Relaxed structures from a DFT study of interstitial Pd in ZrO2 (P42/nmc)

They can include metastable forms and reference structures, such as a clean host or a free molecule. Learned potentials proposed many of the starting structures, and made any amorphous part.

A periodic cell (O40PdZr20, charge +2), relaxed in DD-RSH-CAM:
61
Lattice="3.6008 7.2017 -5.2272 3.6008 7.2017 5.2272 7.2017 -3.6008 -5.2272" pbc="T T T"
O 9.93 2.753 -8.125
O 8.144 4.549 -7.565
Zr 9.962 4.492 -6.568
Zr 6.319 4.509 -6.543
O 6.134 6.296 -5.62
O 6.27 2.719 -5.451
O 9.957 2.722 -5.526
O 9.842 6.3 -5.47
O 13.486 9.827 -5.536
O 8.095 1 -5.058
O 4.46 4.432 -5.043
O 8.114 4.464 -5.018
O 11.626 8.117 -5.016
O 7.846 8.088 -4.633
Zr 7.991 -0.766 -4.084
Zr 4.401 6.178 -4.078
Zr 4.563 2.743 -3.858
Zr 8.117 2.715 -3.926
Zr 8.256 6.129 -3.924
Zr 11.744 6.356 -3.904
Zr 11.772 9.872 -3.944
Zr 8.267 10.031 -3.895
Pd 6.239 8.092 -3.406
O 6.304 6.134 -3.106
O 6.288 10.064 -3.136
O 6.35 -0.934 -2.854
O 2.727 2.65 -2.933
O 9.898 2.662 -2.901
O 10.005 9.941 -2.862
O 6.351 2.711 -2.841
O 9.936 6.336 -2.844
O 8.109 0.898 -2.443
O 4.507 4.469 -2.402
O 8.119 4.521 -2.374
O 11.77 8.111 -2.434
O 8.131 11.672 -2.406
O 4.697 8.079 -2.19
O 4.557 0.889 -2.125
O 8.148 8.292 -1.992
Zr 2.691 0.894 -1.383
Zr 6.313 11.701 -1.392
Zr 6.415 0.867 -1.342
Zr 6.299 4.434 -1.331
Zr 2.73 4.496 -1.32
Zr 9.926 4.534 -1.259
Zr 10.004 8.178 -1.332
Zr 6.408 8.097 -0.846
O 2.482 2.692 -0.423
O 6.324 6.181 -0.256
O 9.85 6.402 -0.252
O 6.213 9.992 -0.265
O 6.196 2.66 -0.25
O 4.453 4.493 0.211
O 0.596 0.904 0.327
O 8.14 4.446 0.252
O 4.538 8.111 0.365
O 7.951 8.091 0.572
Zr 4.479 6.291 1.317
Zr 8.124 6.188 1.375
O 6.305 6.297 2.302
O 4.469 8.068 2.91

A periodic cell (O40PdZr20, charge +1, net moment 1 μB), relaxed in DD-RSH-CAM:
61
Lattice="3.6008 7.2017 -5.2272 3.6008 7.2017 5.2272 7.2017 -3.6008 -5.2272" pbc="T T T"
O 9.785 2.639 -8.043
O 8.092 4.499 -7.626
Zr 6.351 4.42 -6.524
Zr 9.876 4.447 -6.532
O 6.61 6.261 -5.812
O 6.277 2.642 -5.47
O 9.968 2.66 -5.493
O 9.896 6.213 -5.453
O 13.432 9.838 -5.469
O 8.15 4.374 -4.988
O 4.537 4.514 -5.012
O 8.156 0.888 -4.914
O 11.575 8.088 -4.897
O 8.368 8.098 -4.788
Pd 6.25 8.053 -4.271
Zr 8.2 6.131 -3.958
Zr 11.664 9.926 -3.972
Zr 4.533 2.705 -3.945
Zr 8.096 2.653 -3.866
Zr 4.28 6.17 -3.859
Zr 11.665 6.319 -3.885
Zr 8.189 9.983 -3.871
Zr 7.988 -0.812 -3.822
O 6.262 6.156 -3.147
O 2.698 2.624 -2.955
O 9.891 2.629 -2.87
O 6.302 2.805 -2.898
O 6.295 10.116 -2.912
O 6.265 -0.914 -2.804
O 9.883 6.281 -2.825
O 9.934 9.871 -2.844
O 4.607 0.966 -2.369
O 4.418 4.493 -2.37
O 8.122 4.505 -2.362
O 8.191 11.736 -2.382
O 8.039 0.915 -2.295
O 11.679 7.978 -2.279
O 8.034 8.147 -2.255
O 4.498 8.062 -2.236
Zr 2.743 0.833 -1.657
Zr 6.274 4.484 -1.397
Zr 6.346 11.695 -1.382
Zr 2.649 4.43 -1.252
Zr 9.841 8.081 -1.33
Zr 6.3 0.872 -1.179
Zr 9.882 4.504 -1.232
Zr 6.273 8.146 -1.179
O 2.683 2.556 -0.352
O 6.275 6.266 -0.431
O 6.329 2.756 -0.265
O 6.275 9.967 -0.276
O 9.863 6.351 -0.215
O 4.471 4.463 0.239
O 8.133 4.508 0.238
O 4.543 8.105 0.341
O 8.021 8.106 0.302
O 0.569 0.875 0.466
Zr 4.441 6.277 1.247
Zr 8.147 6.283 1.267
O 6.309 6.442 2.116
O 4.431 8.055 2.933

A periodic cell (O40PdZr20), relaxed in DD-RSH-CAM:
61
Lattice="3.6008 7.2017 -5.2272 3.6008 7.2017 5.2272 7.2017 -3.6008 -5.2272" pbc="T T T"
O 9.777 2.651 -8.07
O 8.079 4.509 -7.612
Zr 6.329 4.47 -6.537
Zr 9.86 4.451 -6.545
O 6.502 6.299 -5.721
O 6.257 2.68 -5.517
O 9.962 2.682 -5.488
O 9.912 6.204 -5.472
O 13.427 9.832 -5.486
O 8.137 4.406 -4.993
O 4.509 4.513 -5.027
O 8.128 0.922 -4.939
O 8.376 8.101 -4.887
O 11.572 8.083 -4.908
Zr 8.183 6.169 -3.956
Pd 6.206 7.961 -3.99
Zr 11.643 9.925 -3.996
Zr 8.15 9.952 -3.961
Zr 8.022 -0.813 -3.899
Zr 4.517 2.729 -3.941
Zr 8.116 2.689 -3.858
Zr 4.3 6.182 -3.872
Zr 11.675 6.317 -3.882
O 6.28 5.879 -3.103
O 2.696 2.605 -2.953
O 9.929 2.618 -2.891
O 6.293 2.778 -2.925
O 9.899 9.864 -2.897
O 6.304 10.101 -2.93
O 6.299 -0.922 -2.834
O 9.891 6.255 -2.843
O 4.587 0.934 -2.359
O 4.383 4.464 -2.381
O 8.184 11.736 -2.393
O 8.067 0.932 -2.319
O 8.165 4.423 -2.348
O 11.671 7.995 -2.303
O 8.039 8.067 -2.262
O 4.498 7.972 -2.189
Zr 2.765 0.89 -1.513
Zr 6.286 4.514 -1.434
Zr 6.352 11.712 -1.401
Zr 2.641 4.481 -1.275
Zr 9.846 8.114 -1.344
Zr 6.312 0.872 -1.206
Zr 9.91 4.522 -1.215
Zr 6.278 8.158 -1.15
O 2.698 2.652 -0.365
O 6.305 6.278 -0.399
O 6.356 2.75 -0.308
O 6.261 9.982 -0.283
O 9.843 6.394 -0.24
O 4.507 4.485 0.225
O 8.142 4.525 0.259
O 8.01 8.133 0.309
O 4.585 8.104 0.38
O 0.498 0.906 0.45
Zr 4.495 6.273 1.27
Zr 8.143 6.307 1.282
O 6.325 6.409 2.188
O 4.476 8.056 2.987

A periodic cell (O40PdZr20, charge +2, net moment 2 μB), relaxed in DD-RSH-CAM:
61
Lattice="3.6008 7.2017 -5.2272 3.6008 7.2017 5.2272 7.2017 -3.6008 -5.2272" pbc="T T T"
O 9.903 2.735 -8.133
O 8.102 4.5 -7.615
Zr 6.313 4.497 -6.552
Zr 9.923 4.476 -6.579
O 6.263 6.275 -5.605
O 6.242 2.694 -5.528
O 9.939 2.717 -5.517
O 9.879 6.28 -5.494
O 13.564 9.882 -5.525
O 8.061 0.983 -5.055
O 4.473 4.429 -5.063
O 8.12 4.445 -5.041
O 11.646 8.143 -5.003
O 8.027 8.094 -4.81
Zr 8 -0.72 -4.006
Zr 4.413 6.121 -4.022
Zr 8.224 6.142 -3.977
Zr 8.204 10.07 -4.015
Zr 4.538 2.704 -3.887
Zr 8.122 2.709 -3.937
Zr 11.717 6.389 -3.903
Zr 11.715 9.898 -3.939
Pd 6.291 8.102 -3.497
O 6.312 6.011 -3.074
O 6.303 10.191 -3.082
O 6.318 -0.951 -2.874
O 2.696 2.631 -2.937
O 9.894 2.628 -2.9
O 6.335 2.775 -2.907
O 9.905 6.359 -2.874
O 9.912 9.854 -2.914
O 8.053 0.914 -2.406
O 4.458 4.47 -2.428
O 8.173 4.49 -2.395
O 11.718 8.102 -2.396
O 8.163 11.726 -2.432
O 4.562 0.944 -2.257
O 7.966 8.113 -2.165
O 4.642 8.067 -2.145
Zr 2.714 0.904 -1.382
Zr 6.301 4.482 -1.407
Zr 9.897 8.134 -1.358
Zr 6.323 11.711 -1.406
Zr 6.344 0.887 -1.299
Zr 2.701 4.516 -1.329
Zr 9.891 4.509 -1.282
Zr 6.305 8.093 -0.865
O 2.66 2.732 -0.385
O 6.232 2.713 -0.305
O 9.927 6.329 -0.269
O 6.232 9.989 -0.261
O 6.347 6.198 -0.243
O 8.158 4.459 0.231
O 4.497 4.557 0.168
O 0.925 0.909 0.444
O 4.551 8.113 0.417
O 8.053 8.082 0.41
Zr 8.111 6.21 1.329
Zr 4.493 6.288 1.342
O 6.328 6.367 2.303
O 4.46 8.062 2.979

A periodic cell (O40PdZr20, charge +2), relaxed in HSE06:
61
Lattice="3.6008 7.2017 -5.2272 3.6008 7.2017 5.2272 7.2017 -3.6008 -5.2272" pbc="T T T"
O 9.866 2.686 -8.036
O 8.119 4.531 -7.629
Zr 6.376 4.401 -6.508
Zr 9.911 4.482 -6.528
O 6.499 6.259 -5.827
O 9.947 2.659 -5.491
O 13.519 9.884 -5.455
O 6.309 2.638 -5.399
O 9.88 6.271 -5.43
O 8.153 0.873 -4.957
O 8.142 4.399 -4.99
O 4.534 4.472 -5.008
O 11.671 8.107 -4.956
O 8.271 8.115 -4.719
Pd 6.293 8.165 -4.427
Zr 8.073 2.633 -3.896
Zr 4.554 2.662 -3.937
Zr 4.329 6.149 -3.913
Zr 8.227 6.136 -3.95
Zr 11.691 6.325 -3.931
Zr 11.717 9.886 -3.914
Zr 7.978 -0.801 -3.772
Zr 8.234 10.013 -3.759
O 6.288 6.551 -3.188
O 2.709 2.67 -2.964
O 9.848 2.667 -2.851
O 6.304 10.205 -2.935
O 6.234 -0.861 -2.788
O 6.315 2.769 -2.813
O 9.89 6.346 -2.815
O 9.998 9.906 -2.772
O 4.584 0.985 -2.358
O 4.5 4.557 -2.381
O 8.064 4.602 -2.376
O 8.202 11.764 -2.368
O 8.027 0.921 -2.317
O 11.722 8.049 -2.331
O 4.499 8.263 -2.238
O 8.09 8.315 -2.204
Zr 2.693 0.795 -1.754
Zr 6.333 11.681 -1.35
Zr 2.689 4.441 -1.274
Zr 6.269 4.391 -1.275
Zr 9.837 4.502 -1.284
Zr 9.897 8.073 -1.297
Zr 6.299 0.889 -1.225
Zr 6.295 8.11 -1.23
O 6.289 6.247 -0.475
O 2.677 2.508 -0.41
O 6.273 9.933 -0.283
O 6.3 2.698 -0.161
O 9.875 6.297 -0.204
O 4.466 4.452 0.229
O 8.108 4.453 0.216
O 4.5 8.098 0.301
O 8.052 8.076 0.31
O 0.73 0.893 0.475
Zr 8.142 6.239 1.248
Zr 4.389 6.279 1.242
O 6.29 6.444 2.058
O 4.386 8.084 2.859

A periodic cell (O40PdZr20, charge +2), relaxed in DD-RSH-CAM:
61
Lattice="3.6008 7.2017 -5.2272 3.6008 7.2017 5.2272 7.2017 -3.6008 -5.2272" pbc="T T T"
O 9.863 2.691 -8.049
O 8.117 4.533 -7.619
Zr 6.377 4.4 -6.505
Zr 9.91 4.482 -6.527
O 6.503 6.261 -5.85
O 9.955 2.657 -5.503
O 13.524 9.877 -5.465
O 6.312 2.634 -5.406
O 9.87 6.269 -5.435
O 8.14 4.397 -4.98
O 4.537 4.47 -4.997
O 8.152 0.87 -4.94
O 11.661 8.105 -4.938
O 8.264 8.114 -4.702
Pd 6.292 8.17 -4.443
Zr 8.071 2.63 -3.896
Zr 4.558 2.658 -3.937
Zr 4.323 6.146 -3.914
Zr 8.229 6.134 -3.95
Zr 11.69 6.324 -3.929
Zr 11.714 9.886 -3.916
Zr 7.977 -0.802 -3.762
Zr 8.238 10.013 -3.758
O 6.286 6.563 -3.217
O 2.709 2.656 -2.979
O 9.847 2.659 -2.864
O 6.306 10.202 -2.944
O 6.233 -0.86 -2.797
O 6.318 2.78 -2.824
O 9.89 6.349 -2.824
O 10 9.91 -2.779
O 4.494 4.559 -2.373
O 8.069 4.608 -2.367
O 8.206 11.756 -2.362
O 8.025 0.916 -2.304
O 4.588 0.995 -2.345
O 11.725 8.043 -2.313
O 4.5 8.273 -2.222
O 8.089 8.325 -2.192
Zr 2.696 0.794 -1.767
Zr 6.337 11.677 -1.36
Zr 2.69 4.435 -1.266
Zr 6.268 4.391 -1.279
Zr 9.838 4.499 -1.278
Zr 9.896 8.071 -1.297
Zr 6.298 0.886 -1.217
Zr 6.296 8.115 -1.225
O 6.29 6.248 -0.495
O 2.678 2.501 -0.423
O 6.272 9.937 -0.294
O 6.297 2.697 -0.171
O 9.869 6.295 -0.212
O 4.472 4.453 0.241
O 8.108 4.452 0.226
O 4.496 8.099 0.312
O 8.053 8.075 0.32
O 0.734 0.894 0.498
Zr 8.145 6.238 1.246
Zr 4.386 6.281 1.241
O 6.29 6.465 2.037
O 4.384 8.082 2.875

A periodic cell (O40PdZr20, charge +3, atomic moments summing to 0.9 μB), relaxed in r2SCAN:
61
Lattice="3.6008 7.2017 -5.2272 3.6008 7.2017 5.2272 7.2017 -3.6008 -5.2272" pbc="T T T"
O 9.917 2.759 -8.099
O 8.109 4.502 -7.635
Zr 6.293 4.497 -6.556
Zr 9.919 4.485 -6.564
O 6.267 6.26 -5.558
O 6.252 2.704 -5.465
O 9.957 2.715 -5.484
O 9.84 6.326 -5.474
O 13.563 9.891 -5.497
O 8.07 0.992 -5.116
O 4.479 4.433 -5.079
O 8.145 4.437 -5.095
O 11.671 8.154 -5.065
O 7.838 8.105 -4.675
Zr 7.988 -0.72 -4.06
Zr 8.107 2.706 -3.954
Zr 4.405 6.129 -4.031
Zr 8.227 6.116 -3.994
Zr 8.207 10.094 -3.977
Zr 4.543 2.721 -3.856
Zr 11.722 6.404 -3.89
Zr 11.725 9.896 -3.923
Pd 6.265 8.1 -3.378
O 6.282 10.076 -3.058
O 6.313 6.127 -3.049
O 2.701 2.665 -2.883
O 9.869 2.69 -2.855
O 9.921 9.884 -2.868
O 6.342 -0.959 -2.849
O 6.347 2.718 -2.841
O 9.893 6.364 -2.85
O 8.105 0.897 -2.486
O 4.5 4.49 -2.443
O 8.12 4.521 -2.44
O 11.721 8.124 -2.443
O 8.109 11.71 -2.445
O 4.545 0.916 -2.167
O 4.71 8.057 -2.149
O 7.988 8.183 -2.079
Zr 6.399 0.885 -1.366
Zr 6.307 11.73 -1.353
Zr 2.685 0.901 -1.338
Zr 2.716 4.515 -1.334
Zr 6.293 4.457 -1.332
Zr 9.86 4.523 -1.318
Zr 9.923 8.15 -1.343
Zr 6.343 8.102 -0.779
O 2.639 2.749 -0.34
O 6.185 2.671 -0.254
O 9.906 6.33 -0.254
O 6.352 6.197 -0.19
O 6.247 10.005 -0.193
O 8.122 4.439 0.189
O 4.503 4.562 0.154
O 0.93 0.904 0.416
O 4.504 8.137 0.395
O 8.054 8.079 0.493
Zr 8.098 6.185 1.356
Zr 4.463 6.311 1.358
O 6.303 6.334 2.347
O 4.455 8.086 2.957

A periodic cell (O40PdZr20, charge +1, atomic moments summing to 1 μB), relaxed in r2SCAN:
61
Lattice="3.6008 7.2017 -5.2272 3.6008 7.2017 5.2272 7.2017 -3.6008 -5.2272" pbc="T T T"
O 9.915 2.753 -8.125
O 8.142 4.558 -7.6
Zr 9.966 4.448 -6.581
Zr 6.351 4.474 -6.537
O 6.352 6.298 -5.569
O 10.01 2.672 -5.531
O 9.917 6.227 -5.462
O 13.486 9.848 -5.519
O 6.304 2.692 -5.42
O 8.166 4.383 -5.055
O 4.518 4.47 -5.054
O 8.138 0.92 -5.019
O 11.624 8.104 -4.973
O 8.245 8.062 -4.724
Zr 8.027 -0.827 -3.968
Zr 8.228 6.077 -3.991
Zr 4.421 6.198 -4.007
Zr 11.747 9.898 -3.967
Zr 4.518 2.737 -3.881
Zr 8.082 2.658 -3.879
Zr 11.697 6.333 -3.901
Zr 8.264 9.999 -3.887
Pd 6.367 8.04 -3.564
O 6.327 5.976 -3.044
O 6.301 10.156 -3.018
O 2.693 2.629 -2.89
O 9.914 2.601 -2.911
O 6.336 -0.934 -2.835
O 6.296 2.714 -2.83
O 9.883 6.343 -2.811
O 10.021 9.949 -2.833
O 8.05 0.924 -2.37
O 8.161 4.428 -2.4
O 4.456 4.461 -2.409
O 11.755 8.084 -2.392
O 8.179 11.708 -2.398
O 4.642 8.079 -2.301
O 4.53 0.874 -2.209
O 8.141 8.425 -2.055
Zr 2.658 0.874 -1.419
Zr 6.299 4.477 -1.364
Zr 6.323 11.705 -1.41
Zr 2.722 4.443 -1.285
Zr 9.903 4.543 -1.255
Zr 9.979 8.149 -1.313
Zr 6.317 0.874 -1.233
Zr 6.368 8.144 -0.977
O 2.683 2.633 -0.321
O 6.344 6.242 -0.291
O 6.299 2.716 -0.232
O 9.865 6.377 -0.222
O 6.25 9.999 -0.216
O 4.528 4.488 0.193
O 8.153 4.491 0.228
O 0.704 0.892 0.256
O 4.554 8.104 0.308
O 7.987 8.106 0.467
Zr 4.485 6.273 1.276
Zr 8.12 6.244 1.361
O 6.295 6.336 2.302
O 4.443 8.082 2.862
